Relaxed structures: Ca2ZnN2

In Ca2ZnN2, one Zn atom in 5 was replaced by Cu or Ga. All runs used one cell of 25 atoms, in which the atoms and the lattice relaxed.

Cu substituting for Zn in Ca2ZnN2 (I4/mmm), 1 in 5, spin-polarized, relaxed in PBEsol (VASP):
{"group": "I4/m", "cell": {"a": 7.905, "c": 12.439}, "sites": [["Ca", "4e", 0, 0, 0.337], ["Ca", "16i", 0.0993, 0.2985, 0.1613], ["Cu", "2a", 0, 0, 0], ["N", "4e", 0, 0, 0.1462], ["N", "16i", 0.0993, 0.3004, 0.3536], ["Zn", "8h", 0.101, 0.3007, 0.5]]}

Ga substituting for Zn in Ca2ZnN2 (I4/mmm), 1 in 5, relaxed in PBEsol (VASP):
{"group": "I4/m", "cell": {"a": 7.927, "c": 12.473}, "sites": [["Ca", "4e", 0, 0, 0.3386], ["Ca", "16i", 0.1024, 0.3044, 0.1628], ["Ga", "2a", 0, 0, 0], ["N", "4e", 0, 0, 0.143], ["N", "16i", 0.101, 0.2995, 0.3527], ["Zn", "8h", 0.102, 0.3004, 0.5]]}
